Relaxed structures from a DFT study of interstitial W in InSe (R3m)

They can include metastable forms and reference structures, such as a clean host or a free molecule. Learned potentials proposed many of the starting structures, and made any amorphous part.

A periodic cell (In24Se24W, charge -2, atomic moments summing to 1.5 μB), relaxed in r2SCAN+rVV10:
49
Lattice="-8.0384 2.3205 -8.4174 -2.0096 -8.1217 -8.4174 -10.048 1.1602 8.4174" pbc="T T T"
In -10.024 -5.703 -14.1
Se -10.009 -3.391 -12.861
Se -11.841 -2.411 -9.917
Se -8.042 -2.298 -9.651
Se -10.054 -6.022 -9.581
Se -6.096 -5.846 -9.642
In -16.088 -4.523 -8.636
In -11.962 -4.692 -8.527
In -8.178 -4.701 -8.475
In -4.094 -4.634 -8.458
In -10.063 -1.144 -8.43
W -16.074 -2.018 -7.361
In -12.13 -4.485 -5.761
In -8.054 -4.554 -5.705
In -3.988 -4.584 -5.687
In -6.025 -1.053 -5.672
In -16.111 -4.186 -5.555
In -10.114 -1.07 -5.647
In -17.805 -1.105 -5.444
In -14.364 -1.137 -5.395
Se -14.143 -5.677 -4.516
Se -10.114 -5.677 -4.465
Se -5.985 1.275 -4.452
Se -6.018 -5.742 -4.45
Se -4.039 -2.261 -4.418
Se -12.1 -2.23 -4.385
Se -8.05 -2.217 -4.429
Se -10.01 1.246 -4.381
Se -14.075 1.262 -4.25
Se -16.119 -2.293 -3.629
Se -8.066 -4.66 -1.764
Se -12.298 -4.715 -1.476
Se -6.007 -1.172 -1.358
Se -2.067 -1.151 -1.277
Se -10.068 -1.136 -1.333
Se -16.121 2.33 -1.317
Se -12.052 2.317 -1.295
Se -14.03 -1.121 -1.235
In -10.222 -3.61 -0.379
In -5.86 -3.637 -0.386
In -12.104 -6.942 -0.048
In -4.112 -0.053 0.026
In -16.071 0.026 -0.019
In -11.978 0.012 0.005
In -8.031 -1.495 0.459
In -8.046 0.105 2.721
In -4.063 -0.009 2.805
In -12.042 0.061 2.771
Se -10.086 -1.045 4.129

A periodic cell (In24Se24W, charge -3, atomic moments summing to 0.8 μB), relaxed in r2SCAN+rVV10:
49
Lattice="-8.0384 2.3205 -8.4174 -2.0096 -8.1217 -8.4174 -10.048 1.1602 8.4174" pbc="T T T"
In -10.028 -5.709 -14.093
Se -10.03 -3.407 -12.843
Se -11.807 -2.403 -9.933
Se -9.999 -6.018 -9.59
Se -6.094 -5.864 -9.621
Se -8.046 -2.263 -9.6
In -13.9 -1.4 -8.787
In -11.929 -4.7 -8.569
In -15.903 -4.495 -8.636
In -8.151 -4.682 -8.46
In -4.091 -4.639 -8.462
In -10.07 -1.126 -8.394
W -16.137 -2.041 -7.448
In -12.18 -4.494 -5.801
In -8.079 -4.555 -5.69
In -3.992 -4.602 -5.69
In -6.026 -1.037 -5.675
In -10.161 -1.071 -5.622
In -16.222 -4.03 -5.491
In -17.76 -1.185 -5.397
In -14.502 -1.231 -5.359
Se -14.202 -5.643 -4.555
Se -6.038 -5.752 -4.456
Se -10.153 -5.699 -4.506
Se -12.149 -2.255 -4.401
Se -4.03 -2.264 -4.446
Se -8.06 -2.206 -4.439
Se -10.025 1.251 -4.377
Se -6.01 1.266 -4.42
Se -14.111 1.226 -4.273
Se -16.138 -2.263 -3.427
Se -8.161 -4.608 -1.8
Se -12.323 -4.724 -1.498
Se -5.945 -1.221 -1.363
Se -10.049 -1.086 -1.382
Se -11.979 2.291 -1.396
Se -16.03 2.361 -1.285
Se -13.978 -1.104 -1.193
Se -2.02 -1.139 -1.248
In -10.276 -3.546 -0.413
In -12.029 -6.926 -0.042
In -4.091 -0.073 0.037
In -11.921 0.046 0.01
In -16.038 0.054 -0.02
In -8.005 -1.537 0.411
In -8.064 0.073 2.677
In -4.094 -0.037 2.809
In -12.022 0.087 2.773
Se -10.083 -1.063 4.116

A periodic cell (In24Se24W, charge -1, atomic moments summing to 0.7 μB), relaxed in r2SCAN+rVV10:
49
Lattice="-8.0384 2.3205 -8.4174 -2.0096 -8.1217 -8.4174 -10.048 1.1602 8.4174" pbc="T T T"
In -10.043 -5.694 -14.112
Se -10.03 -3.376 -12.861
Se -11.872 -2.451 -9.89
Se -6.09 -5.842 -9.696
Se -8.017 -2.323 -9.717
Se -10.031 -6.065 -9.595
In -13.909 -1.421 -8.693
In -16.072 -4.497 -8.615
In -11.927 -4.747 -8.522
In -8.165 -4.711 -8.502
In -4.102 -4.641 -8.473
In -10.039 -1.174 -8.482
W -16.079 -2.023 -7.136
In -12.116 -4.469 -5.765
In -4.016 -4.559 -5.694
In -8.058 -4.535 -5.725
In -6.045 -1.094 -5.69
In -10.068 -1.049 -5.695
In -16.127 -4.452 -5.65
In -14.179 -0.926 -5.492
Se -14.116 -5.681 -4.493
Se -6.029 -5.695 -4.423
Se -10.106 -5.612 -4.418
Se -4.056 -2.252 -4.398
Se -12.081 -2.182 -4.426
Se -8.063 -2.217 -4.423
Se -6.025 1.237 -4.446
Se -10.015 1.251 -4.388
Se -14.048 1.351 -4.218
Se -16.096 -2.278 -4.132
Se -8.047 -4.65 -1.687
Se -12.269 -4.72 -1.455
Se -2.085 -1.162 -1.294
Se -14.053 -1.147 -1.291
Se -16.103 2.344 -1.289
Se -12.054 2.301 -1.259
Se -6.031 -1.266 -1.231
Se -10.046 -1.221 -1.229
In -10.199 -3.699 -0.29
In -0.069 -0.005 -0.056
In -16.071 0.005 -0.044
In -12.014 -0.032 0.001
In -4.106 -0.035 0.021
In -8.034 -1.479 0.58
In -12.075 0.065 2.774
In -4.032 0.07 2.803
In -8.059 0.184 2.782
In -9.962 -3.251 2.9
Se -10.109 -0.98 4.182

A periodic cell (In24Se24W, charge -1, atomic moments summing to 2.3 μB), relaxed in r2SCAN+rVV10:
49
Lattice="-8.0384 2.3205 -8.4174 -2.0096 -8.1217 -8.4174 -10.048 1.1602 8.4174" pbc="T T T"
In -10.03 -5.677 -14.136
Se -10.043 -3.416 -12.784
Se -11.894 -2.449 -9.814
Se -6.113 -5.789 -9.724
Se -8.011 -2.337 -9.734
Se -10.053 -6.043 -9.541
In -16.067 -4.666 -8.567
In -13.759 -1.191 -8.557
In -11.961 -4.749 -8.46
In -8.165 -4.693 -8.475
In -4.118 -4.646 -8.454
In -10.016 -1.2 -8.444
W -16.279 -1.836 -7.192
In -16.079 -4.651 -5.772
In -4.011 -4.599 -5.661
In -12.066 -4.536 -5.689
In -8.027 -4.549 -5.693
In -10.018 -1.1 -5.654
In -6.045 -1.091 -5.676
In -13.852 -0.952 -5.722
Se -15.993 -2.267 -4.619
Se -14.096 -5.729 -4.446
Se -10.041 -5.658 -4.361
Se -6.031 -5.711 -4.365
Se -4.036 -2.259 -4.419
Se -8.012 -2.247 -4.365
Se -10.005 1.244 -4.422
Se -6.028 1.252 -4.446
Se -12.004 -2.257 -4.35
Se -14.034 1.24 -4.285
Se -12.374 -4.751 -1.547
Se -7.888 -4.651 -1.354
Se -10.082 -1.202 -1.35
Se -6.07 -1.166 -1.259
Se -14.069 -1.145 -1.267
Se -16.127 2.336 -1.333
Se -12.022 2.275 -1.287
Se -2.132 -1.183 -1.244
In -10.454 -3.615 -0.256
In -0.085 0.01 -0.087
In -11.994 -0.051 -0.007
In -16.095 0.011 -0.038
In -4.134 0.035 0.021
In -8.138 -1.351 0.495
In -10.235 -3.091 2.774
In -12.024 0.042 2.779
In -8.079 0.121 2.838
In -4.036 0.085 2.805
Se -10.11 -0.952 4.292

A periodic cell (In64Se64W, charge +2, atomic moments summing to 3.3 μB), relaxed in r2SCAN+rVV10:
129
Lattice="-16.0767 0 0 -8.0384 -13.9229 0 -8.0384 -4.641 16.8348" pbc="T T T"
In -6.026 -3.426 0.373
In -24.128 -13.902 2.743
In -20.113 -13.902 2.742
In -22.12 -10.429 2.74
In -18.107 -10.425 2.723
In -14.081 -10.415 2.741
In -10.052 -10.421 2.72
In -16.085 -6.944 2.737
In -12.071 -6.941 2.732
In -8.043 -6.931 2.744
In -14.074 -3.452 2.719
In -10.052 -3.453 2.749
In -16.107 -13.894 2.77
In -12.056 -13.892 2.771
In -20.113 -6.933 2.752
In -18.096 -3.457 2.761
In -6.036 -3.449 3.132
Se -20.11 -11.582 4.005
Se -16.099 -11.566 4.008
Se -12.061 -11.562 4.007
Se -8.054 -11.581 4.006
Se -18.104 -8.105 3.993
Se -14.076 -8.096 4.013
Se -10.052 -8.099 3.988
Se -6.044 -8.1 4.008
Se -16.077 -4.618 3.995
Se -12.067 -4.615 3.989
Se -14.082 -1.143 4.004
Se -10.072 -1.147 4.027
Se -2.015 -1.147 4.03
Se -14.081 -14.959 4.112
Se -20.028 -4.665 4.115
Se -8.128 -4.663 4.107
Se -16.131 -13.954 7.111
Se -24.134 -13.932 7.115
Se -20.123 -13.936 7.118
Se -12.054 -13.947 7.111
Se -18.146 -10.474 7.082
Se -14.096 -10.507 7.054
Se -10.037 -10.472 7.081
Se -22.131 -10.449 7.117
Se -16.122 -6.977 7.053
Se -12.071 -6.977 7.072
Se -14.091 -3.453 7.076
Se -6.055 -3.492 7.147
Se -20.124 -6.971 7.158
Se -8.076 -6.971 7.172
Se -18.104 -3.499 7.158
Se -10.084 -3.508 7.17
In -16.105 -9.32 8.265
In -12.083 -9.33 8.266
In -14.104 -5.796 8.256
In -22.128 -12.771 8.387
In -18.119 -12.777 8.39
In -14.094 -12.819 8.369
In -10.06 -12.776 8.388
In -20.124 -9.306 8.396
In -8.06 -9.311 8.402
In -18.087 -5.831 8.393
In -10.11 -5.835 8.412
In -6.056 -5.808 8.421
In -16.088 -2.318 8.393
In -12.098 -2.32 8.4
In -8.067 -2.328 8.413
In -4.04 -2.324 8.409
In -16.135 -9.35 11.047
In -12.045 -9.363 11.045
In -14.105 -5.731 11.035
In -28.163 -16.246 11.194
In -24.131 -16.238 11.181
In -20.131 -16.24 11.187
In -16.091 -16.244 11.199
In -26.142 -12.775 11.177
In -22.126 -12.767 11.175
In -18.11 -12.777 11.179
In -14.091 -12.796 11.182
In -24.136 -9.303 11.188
In -20.122 -9.298 11.182
In -22.123 -5.797 11.207
In -18.166 -5.774 11.21
In -10.004 -5.768 11.225
Se -18.085 -10.44 12.441
Se -10.097 -10.443 12.447
Se -15.963 -7.054 12.431
Se -12.225 -7.057 12.411
Se -24.135 -13.926 12.456
Se -20.12 -13.926 12.459
Se -16.104 -13.927 12.467
Se -12.075 -13.927 12.46
Se -22.127 -10.452 12.462
Se -14.089 -10.294 12.484
Se -20.119 -6.984 12.482
Se -8.057 -6.985 12.485
Se -18.096 -3.479 12.473
Se -14.094 -3.516 12.454
Se -10.086 -3.477 12.483
Se -6.051 -3.483 12.477
W -14.077 -8.091 14.023
Se -28.144 -16.222 15.506
Se -24.117 -16.22 15.507
Se -20.115 -16.219 15.51
Se -16.088 -16.224 15.504
Se -14.07 -12.772 15.471
Se -26.142 -12.719 15.506
Se -22.112 -12.736 15.511
Se -18.083 -12.715 15.501
Se -24.144 -9.261 15.509
Se -20.079 -9.257 15.504
Se -22.117 -5.777 15.504
Se -10.056 -5.758 15.495
Se -18.101 -5.748 15.486
Se -15.943 -9.172 15.606
Se -12.2 -9.176 15.597
Se -14.076 -5.897 15.61
In -28.162 -18.53 16.788
In -24.173 -18.51 16.807
In -20.056 -18.511 16.809
In -16.073 -18.532 16.789
In -26.136 -15.055 16.772
In -18.091 -15.051 16.768
In -14.078 -15.089 16.786
In -22.117 -15.049 16.793
In -24.12 -11.583 16.79
In -20.103 -11.577 16.785
In -16.042 -11.642 16.776
In -12.097 -11.637 16.783
In -22.112 -8.096 16.767
In -18.131 -8.024 16.782
In -10.018 -8.038 16.793

A periodic cell (In64Se64W), relaxed in r2SCAN+rVV10:
129
Lattice="-16.0767 0 0 -8.0384 -13.9229 0 -8.0384 -4.641 16.8348" pbc="T T T"
In -2.212 -3.365 0.142
In -5.8 -3.355 0.154
In -4.027 -0.253 0.157
In -24.172 -13.952 2.723
In -20.101 -13.912 2.741
In -16.039 -13.949 2.745
In -22.098 -10.451 2.739
In -18.096 -10.447 2.742
In -20.099 -6.913 2.738
In -14.059 -10.434 2.759
In -10.059 -10.437 2.757
In -16.065 -6.959 2.756
In -12.059 -6.963 2.774
In -8.055 -6.958 2.758
In -14.069 -3.494 2.756
In -10.054 -3.497 2.76
In -12.076 -13.891 2.929
In -18.062 -3.507 2.916
In -6.065 -3.498 2.925
Se -20.097 -11.603 4.028
Se -16.081 -11.614 3.997
Se -8.037 -11.623 3.988
Se -18.099 -8.118 3.994
Se -14.07 -8.124 4.044
Se -10.047 -8.128 4.042
Se -6.021 -8.121 3.992
Se -12.063 -4.639 4.042
Se -10.046 -1.155 3.996
Se -14.088 -1.149 3.985
Se -12.061 -11.535 4.105
Se -16.021 -4.678 4.1
Se -8.101 -4.678 4.106
Se -4.023 -4.675 4.14
Se -1.992 -1.15 4.13
Se -6.067 -1.15 4.152
Se -24.105 -13.908 7.071
Se -20.103 -13.899 7.067
Se -16.099 -13.905 7.082
Se -12.068 -13.922 7.083
Se -22.095 -10.447 7.067
Se -18.106 -10.446 7.079
Se -14.068 -10.432 7.104
Se -10.064 -10.437 7.101
Se -20.096 -6.979 7.078
Se -16.073 -6.954 7.103
Se -12.062 -6.956 7.11
Se -8.047 -6.95 7.099
Se -18.101 -3.475 7.081
Se -14.077 -3.485 7.101
Se -10.049 -3.483 7.097
Se -6.024 -3.47 7.08
In -20.101 -16.216 8.325
In -10.048 -12.774 8.342
In -16.102 -9.286 8.341
In -8.024 -9.289 8.326
In -18.101 -5.795 8.347
In -6.015 -5.794 8.338
In -16.094 -2.303 8.338
In -8.033 -2.304 8.34
In -22.107 -12.755 8.363
In -18.101 -12.756 8.37
In -14.079 -12.766 8.35
In -20.104 -9.286 8.37
In -12.064 -9.27 8.38
In -14.066 -5.801 8.381
In -10.056 -5.797 8.377
In -4.022 -2.312 8.367
In -24.142 -16.213 11.118
In -20.101 -16.191 11.094
In -16.059 -16.21 11.119
In -26.119 -12.786 11.121
In -14.082 -12.784 11.13
In -24.075 -9.301 11.095
In -16.125 -9.298 11.111
In -22.07 -5.79 11.117
In -18.119 -5.788 11.126
In -28.138 -16.234 11.156
In -22.105 -12.754 11.156
In -18.098 -12.755 11.162
In -20.102 -9.281 11.163
In -12.06 -9.341 11.173
In -14.126 -5.759 11.175
In -9.987 -5.759 11.171
Se -24.119 -13.918 12.421
Se -20.103 -13.918 12.436
Se -16.082 -13.917 12.428
Se -12.06 -13.908 12.416
Se -14.118 -10.46 12.382
Se -9.999 -10.462 12.373
Se -22.109 -10.439 12.437
Se -18.096 -10.44 12.442
Se -20.097 -6.956 12.428
Se -16.126 -6.981 12.382
Se -12.057 -6.955 12.444
Se -7.987 -6.986 12.368
Se -18.084 -3.475 12.413
Se -6.039 -3.479 12.408
Se -14.07 -3.415 12.374
Se -10.054 -3.416 12.372
Se -9.914 -5.734 14.942
Se -12.048 -9.423 14.954
Se -14.18 -5.721 14.957
W -12.047 -6.958 15.185
Se -28.127 -16.243 15.508
Se -24.099 -16.261 15.555
Se -16.081 -16.257 15.55
Se -22.103 -12.768 15.553
Se -18.077 -12.763 15.553
Se -26.129 -12.748 15.554
Se -14.05 -12.747 15.554
Se -20.087 -9.28 15.553
Se -24.255 -9.196 15.643
Se -22.114 -5.804 15.551
Se -18.06 -5.798 15.557
Se -20.087 -16.423 15.653
Se -15.918 -9.194 15.657
In -8.15 -4.71 16.738
In -30.13 -15.089 16.793
In -26.125 -15.088 16.795
In -22.068 -15.114 16.808
In -18.108 -15.11 16.807
In -24.118 -11.566 16.806
In -20.09 -11.603 16.818
In -16.059 -11.567 16.808
In -12.05 -11.469 16.754
In -22.134 -8.133 16.806
In -18.042 -8.129 16.81
In -15.953 -4.706 16.76
In -20.09 -4.631 16.795

A periodic cell (In64Se64W, charge -2), relaxed in r2SCAN+rVV10:
129
Lattice="-16.0767 0 0 -8.0384 -13.9229 0 -8.0384 -4.641 16.8348" pbc="T T T"
In -11.996 -0.077 0.015
In -4.099 -0.074 0.02
In -8.041 -1.565 0.596
W -8.045 -4.36 1.28
In -22.129 -10.417 2.743
In -18.105 -10.409 2.724
In -14.085 -10.412 2.737
In -20.176 -6.885 2.714
In -12.043 -6.894 2.748
In -24.128 -13.907 2.763
In -20.082 -13.908 2.805
In -12.095 -13.905 2.811
In -16.093 -13.818 2.813
In -10.054 -10.423 2.756
In -16.102 -6.973 2.757
In -8.107 -6.727 2.752
In -18.125 -3.469 2.754
In -14.056 -3.472 2.765
In -9.986 -3.387 2.936
In -6.124 -3.348 2.931
Se -6.112 -8.073 3.946
Se -20.124 -11.556 4.031
Se -12.062 -11.558 4.043
Se -8.048 -11.59 4.036
Se -18.153 -8.08 4.003
Se -14.063 -8.085 4.023
Se -10.038 -8.092 3.99
Se -16.095 -4.632 3.999
Se -4.033 -4.603 4.048
Se -14.094 -1.153 4.035
Se -2.007 -1.156 4.035
Se -16.099 -11.496 4.095
Se -12.083 -4.61 4.078
Se -18.152 -14.998 4.207
Se -14.031 -14.978 4.219
Se -8.035 -4.618 4.365
Se -24.122 -13.933 7.119
Se -20.118 -13.921 7.124
Se -16.088 -13.923 7.122
Se -12.054 -13.924 7.129
Se -22.123 -10.44 7.103
Se -18.102 -10.44 7.112
Se -14.078 -10.444 7.114
Se -10.056 -10.447 7.109
Se -12.061 -6.955 7.108
Se -8.052 -6.953 7.116
Se -20.118 -6.949 7.103
Se -16.09 -6.95 7.111
Se -18.091 -3.471 7.128
Se -14.08 -3.473 7.128
Se -10.061 -3.477 7.152
Se -6.033 -3.475 7.152
In -20.113 -16.235 8.41
In -16.085 -16.234 8.411
In -12.056 -16.239 8.414
In -22.121 -12.757 8.389
In -18.101 -12.763 8.384
In -14.072 -12.767 8.386
In -10.047 -12.766 8.392
In -20.116 -9.272 8.37
In -16.089 -9.275 8.374
In -12.065 -9.279 8.373
In -8.051 -9.277 8.374
In -18.106 -5.798 8.386
In -14.072 -5.801 8.386
In -10.059 -5.806 8.405
In -6.043 -5.806 8.402
In -16.084 -2.32 8.416
In -28.121 -16.243 11.205
In -24.117 -16.247 11.214
In -20.116 -16.236 11.201
In -16.085 -16.231 11.199
In -26.114 -12.778 11.179
In -22.125 -12.769 11.178
In -18.102 -12.761 11.173
In -14.066 -12.764 11.175
In -24.123 -9.276 11.158
In -20.12 -9.268 11.159
In -16.087 -9.262 11.162
In -12.056 -9.275 11.162
In -22.113 -5.803 11.193
In -18.099 -5.785 11.181
In -14.071 -5.788 11.179
In -10.06 -5.803 11.196
Se -22.124 -10.443 12.429
Se -18.106 -10.432 12.419
Se -14.071 -10.435 12.422
Se -10.045 -10.448 12.423
Se -16.086 -6.948 12.439
Se -24.117 -13.926 12.476
Se -20.106 -13.91 12.461
Se -16.085 -13.904 12.456
Se -12.059 -13.915 12.459
Se -20.101 -6.963 12.456
Se -12.072 -6.967 12.456
Se -8.048 -6.97 12.46
Se -18.088 -3.486 12.485
Se -14.07 -3.488 12.481
Se -10.059 -3.478 12.459
Se -6.034 -3.478 12.457
Se -16.091 -9.297 15.157
Se -20.301 -9.439 15.38
Se -11.855 -9.44 15.355
Se -16.087 -16.279 15.531
Se -26.095 -12.878 15.537
Se -22.12 -12.871 15.548
Se -14.065 -12.816 15.523
Se -28.131 -16.318 15.568
Se -20.107 -16.309 15.579
Se -18.069 -12.796 15.559
Se -24.118 -9.332 15.553
Se -18.109 -5.927 15.606
Se -14.05 -5.949 15.615
Se -22.105 -5.826 15.571
Se -10.069 -5.822 15.57
Se -24.112 -16.546 15.658
In -18.259 -8.407 16.61
In -13.896 -8.443 16.613
In -16.038 -11.444 16.676
In -26.008 -15.25 16.771
In -22.227 -15.239 16.781
In -30.137 -15.13 16.795
In -18.102 -15.12 16.807
In -28.094 -11.681 16.768
In -24.112 -11.683 16.799
In -20.123 -11.676 16.798
In -26.124 -8.161 16.795
In -22.119 -8.16 16.806
In -8.048 -4.668 16.812

A periodic cell (In64Se64W, charge -1, atomic moments summing to 0.7 μB), relaxed in r2SCAN+rVV10:
129
Lattice="-16.0767 0 0 -8.0384 -13.9229 0 -8.0384 -4.641 16.8348" pbc="T T T"
In -12 -0.06 0.014
In -4.074 -0.06 0.02
In -8.027 -1.505 0.604
W -8.032 -4.388 1.293
In -22.109 -10.434 2.735
In -18.096 -10.391 2.711
In -14.058 -10.39 2.72
In -10.045 -10.434 2.746
In -16.082 -6.951 2.742
In -20.107 -6.888 2.714
In -12.054 -6.886 2.733
In -18.094 -3.447 2.749
In -24.115 -13.891 2.757
In -20.086 -13.887 2.801
In -12.067 -13.888 2.807
In -16.076 -13.792 2.83
In -8.048 -6.815 2.788
In -14.06 -3.444 2.752
In -9.957 -3.308 2.923
In -6.118 -3.307 2.932
Se -6.049 -8.081 3.946
Se -8.036 -11.574 4.034
Se -20.101 -11.544 4.033
Se -12.052 -11.546 4.041
Se -18.113 -8.071 4.01
Se -14.05 -8.067 4.018
Se -10.032 -8.082 3.961
Se -16.078 -4.619 3.999
Se -12.043 -4.575 4.011
Se -4.033 -4.584 4.005
Se -14.085 -1.136 4.034
Se -1.99 -1.14 4.036
Se -16.079 -11.472 4.071
Se -18.135 -14.961 4.207
Se -14.019 -14.959 4.214
Se -8.041 -4.645 4.301
Se -24.112 -13.894 7.116
Se -20.103 -13.883 7.123
Se -16.078 -13.883 7.122
Se -12.044 -13.887 7.126
Se -22.11 -10.409 7.1
Se -18.095 -10.401 7.105
Se -14.062 -10.408 7.108
Se -10.04 -10.411 7.106
Se -20.102 -6.914 7.099
Se -16.079 -6.92 7.108
Se -12.05 -6.919 7.097
Se -8.039 -6.916 7.12
Se -18.079 -3.438 7.116
Se -14.068 -3.444 7.115
Se -10.049 -3.442 7.14
Se -6.025 -3.441 7.143
In -24.11 -16.209 8.401
In -20.105 -16.203 8.396
In -16.076 -16.197 8.402
In -12.043 -16.205 8.401
In -22.11 -12.724 8.386
In -18.091 -12.719 8.382
In -14.061 -12.727 8.381
In -10.036 -12.727 8.39
In -20.106 -9.235 8.365
In -16.078 -9.246 8.365
In -12.049 -9.241 8.365
In -8.035 -9.243 8.372
In -18.091 -5.761 8.38
In -14.061 -5.767 8.378
In -10.053 -5.768 8.396
In -6.026 -5.768 8.397
In -20.108 -9.233 11.149
In -16.075 -9.235 11.147
In -12.041 -9.242 11.149
In -28.115 -16.214 11.188
In -24.108 -16.221 11.195
In -20.103 -16.21 11.183
In -16.075 -16.201 11.185
In -26.103 -12.741 11.172
In -22.11 -12.735 11.17
In -18.092 -12.732 11.165
In -14.056 -12.736 11.163
In -24.114 -9.244 11.152
In -22.106 -5.764 11.183
In -18.088 -5.756 11.17
In -14.058 -5.757 11.167
In -10.046 -5.769 11.182
Se -20.096 -13.886 12.447
Se -16.075 -13.874 12.444
Se -12.048 -13.885 12.444
Se -22.11 -10.406 12.419
Se -18.094 -10.402 12.407
Se -14.057 -10.405 12.406
Se -10.038 -10.412 12.42
Se -20.093 -6.927 12.444
Se -16.073 -6.92 12.425
Se -12.058 -6.935 12.442
Se -8.037 -6.936 12.446
Se -10.047 -3.446 12.446
Se -6.025 -3.442 12.448
Se -24.105 -13.899 12.456
Se -18.08 -3.455 12.468
Se -14.059 -3.455 12.464
Se -16.078 -9.328 15.15
Se -20.282 -9.42 15.405
Se -11.864 -9.42 15.389
Se -16.075 -16.268 15.524
Se -26.087 -12.867 15.528
Se -22.119 -12.864 15.531
Se -14.054 -12.801 15.541
Se -24.112 -9.325 15.536
Se -28.117 -16.307 15.56
Se -20.1 -16.304 15.57
Se -18.087 -12.797 15.556
Se -18.076 -5.902 15.617
Se -14.064 -5.91 15.614
Se -22.09 -5.813 15.561
Se -10.06 -5.812 15.566
Se -24.102 -16.55 15.675
In -16.063 -11.495 16.646
In -18.222 -8.373 16.557
In -13.921 -8.386 16.558
In -25.999 -15.239 16.765
In -22.213 -15.229 16.773
In -30.126 -15.135 16.793
In -18.094 -15.132 16.804
In -28.068 -11.681 16.774
In -24.104 -11.671 16.788
In -20.144 -11.676 16.794
In -26.097 -8.146 16.798
In -22.132 -8.141 16.802
In -24.111 -4.656 16.808

A periodic cell (In64Se64W, charge +1, atomic moments summing to 0.9 μB), relaxed in r2SCAN+rVV10:
129
Lattice="-16.0767 0 0 -8.0384 -13.9229 0 -8.0384 -4.641 16.8348" pbc="T T T"
In -6.032 -3.475 0.16
In -16.067 -13.933 2.734
In -12.063 -13.928 2.738
In -8.033 -6.982 2.747
In -18.103 -3.486 2.733
In -10.031 -3.487 2.713
In -24.117 -13.921 2.762
In -20.097 -13.92 2.756
In -22.106 -10.443 2.762
In -18.09 -10.442 2.758
In -14.068 -10.433 2.761
In -10.046 -10.439 2.756
In -20.104 -6.981 2.76
In -16.076 -6.965 2.765
In -12.06 -6.964 2.76
In -14.067 -3.473 2.755
In -6.028 -3.486 2.954
Se -20.097 -11.605 4.03
Se -16.077 -11.618 4.012
Se -12.058 -11.612 4.015
Se -8.042 -11.603 4.029
Se -18.087 -8.126 4.035
Se -14.067 -8.118 4.044
Se -10.05 -8.122 4.03
Se -6.033 -8.129 4.049
Se -16.088 -4.63 4.011
Se -12.041 -4.628 4.003
Se -14.067 -1.156 4.028
Se -10.039 -1.175 4.001
Se -2.02 -1.171 4.014
Se -20.06 -4.67 4.073
Se -8.078 -4.672 4.059
Se -6.027 -1.122 4.072
Se -24.12 -13.931 7.106
Se -20.091 -13.932 7.104
Se -22.106 -10.455 7.111
Se -18.103 -10.468 7.104
Se -14.063 -10.48 7.096
Se -10.03 -10.466 7.106
Se -16.096 -6.97 7.083
Se -12.035 -6.968 7.08
Se -14.066 -3.455 7.083
Se -16.048 -13.934 7.191
Se -12.082 -13.933 7.194
Se -20.076 -6.955 7.196
Se -8.057 -6.955 7.194
Se -18.096 -3.527 7.194
Se -10.036 -3.525 7.189
Se -6.029 -3.496 7.16
In -16.08 -9.3 8.318
In -12.05 -9.295 8.32
In -14.064 -5.795 8.291
In -26.111 -12.776 8.401
In -22.104 -12.779 8.382
In -18.097 -12.779 8.396
In -24.106 -9.306 8.398
In -20.103 -9.309 8.395
In -22.106 -5.807 8.443
In -20.103 -2.341 8.443
In -16.072 -2.317 8.387
In -12.059 -2.318 8.386
In -8.031 -2.341 8.443
In -14.065 -12.734 8.473
In -18.039 -5.845 8.472
In -10.092 -5.841 8.469
In -16.111 -9.307 11.101
In -12.018 -9.305 11.104
In -14.066 -5.745 11.069
In -28.139 -16.263 11.23
In -16.067 -16.261 11.229
In -24.113 -16.228 11.169
In -20.094 -16.226 11.168
In -26.108 -12.775 11.184
In -22.104 -12.775 11.175
In -18.099 -12.776 11.18
In -24.101 -9.306 11.182
In -20.103 -9.308 11.178
In -22.102 -5.804 11.23
In -14.065 -12.781 11.297
In -18.076 -5.821 11.3
In -10.056 -5.817 11.297
Se -18.076 -10.449 12.44
Se -10.053 -10.447 12.442
Se -14.065 -3.476 12.418
Se -24.108 -13.928 12.466
Se -20.099 -13.926 12.465
Se -16.104 -13.928 12.501
Se -12.027 -13.93 12.501
Se -22.102 -10.463 12.464
Se -14.066 -10.284 12.499
Se -20.097 -7.003 12.499
Se -15.893 -7.049 12.5
Se -12.234 -7.044 12.5
Se -8.034 -7 12.498
Se -18.058 -3.477 12.494
Se -10.072 -3.475 12.493
Se -6.028 -3.494 12.515
W -14.073 -8.107 14.33
Se -14.071 -5.656 15.23
Se -16.131 -9.334 15.315
Se -12.016 -9.329 15.332
Se -28.135 -16.245 15.542
Se -16.088 -16.246 15.54
Se -22.115 -12.758 15.536
Se -14.071 -12.795 15.504
Se -24.129 -9.284 15.55
Se -20.098 -9.287 15.54
Se -22.113 -5.802 15.539
Se -18.095 -5.783 15.502
Se -10.05 -5.785 15.511
Se -24.116 -16.248 15.555
Se -20.108 -16.247 15.554
Se -26.145 -12.747 15.561
Se -18.079 -12.746 15.555
In -18.054 -8.107 16.739
In -26.131 -15.077 16.812
In -22.112 -15.071 16.814
In -18.092 -15.075 16.81
In -14.074 -15.096 16.809
In -24.122 -11.605 16.818
In -20.105 -11.605 16.812
In -16.03 -11.581 16.782
In -12.116 -11.581 16.794
In -22.111 -8.121 16.808
In -10.092 -8.103 16.76
In -16.051 -4.683 16.764
In -12.093 -4.68 16.769
In -20.102 -4.64 16.806
In -8.042 -4.638 16.811
